Relaxed structures: MnCoNiSn

In MnCoNiSn, every Sn atom was replaced by Si, Ge or Pb. Each began in the structure of MnCoNiSn, and the atoms and the lattice relaxed within its symmetry.

MnCoNiSn (F-43m), spin-polarized, relaxed in rVV10 (VASP):
{"group": "F-43m", "cell": {"a": 6.069}, "sites": [["Co", "4d", 0.25, 0.25, 0.75], ["Mn", "4a", 0, 0, 0], ["Ni", "4c", 0.25, 0.25, 0.25], ["Sn", "4b", 0, 0, 0.5]]}

MnCoNiSi (F-43m), spin-polarized, unstable to distortion according to a learned potential, relaxed in rVV10 (VASP):
{"group": "F-43m", "cell": {"a": 5.686}, "sites": [["Co", "4d", 0.25, 0.25, 0.75], ["Mn", "4a", 0, 0, 0], ["Ni", "4c", 0.25, 0.25, 0.25], ["Si", "4b", 0, 0, 0.5]]}

MnCoNiGe (F-43m), spin-polarized, unstable to distortion according to a learned potential, relaxed in PBE (GPAW):
{"group": "F-43m", "cell": {"a": 5.787}, "sites": [["Co", "4d", 0.25, 0.25, 0.75], ["Ge", "4b", 0, 0, 0.5], ["Mn", "4a", 0, 0, 0], ["Ni", "4c", 0.25, 0.25, 0.25]]}

MnCoNiGe (F-43m), spin-polarized, unstable to distortion according to a learned potential, relaxed in rVV10 (VASP):
{"group": "F-43m", "cell": {"a": 5.819}, "sites": [["Co", "4d", 0.25, 0.25, 0.75], ["Ge", "4b", 0, 0, 0.5], ["Mn", "4a", 0, 0, 0], ["Ni", "4c", 0.25, 0.25, 0.25]]}

MnCoNiPb (F-43m), spin-polarized, relaxed in rVV10 (VASP):
{"group": "F-43m", "cell": {"a": 6.204}, "sites": [["Co", "4d", 0.25, 0.25, 0.75], ["Mn", "4a", 0, 0, 0], ["Ni", "4c", 0.25, 0.25, 0.25], ["Pb", "4b", 0, 0, 0.5]]}

MnCoNiPb (F-43m), held on the lattice of MnCoNiSn, spin-polarized, relaxed in PBE (GPAW):
{"group": "F-43m", "cell": {"a": 6.037}, "sites": [["Co", "4d", 0.25, 0.25, 0.75], ["Mn", "4a", 0, 0, 0], ["Ni", "4c", 0.25, 0.25, 0.25], ["Pb", "4b", 0, 0, 0.5]]}

MnCoNiPb (F-43m), held on the lattice of MnCoNiSn, spin-polarized, relaxed in rVV10 (VASP):
{"group": "F-43m", "cell": {"a": 6.069}, "sites": [["Co", "4d", 0.25, 0.25, 0.75], ["Mn", "4a", 0, 0, 0], ["Ni", "4c", 0.25, 0.25, 0.25], ["Pb", "4b", 0, 0, 0.5]]}
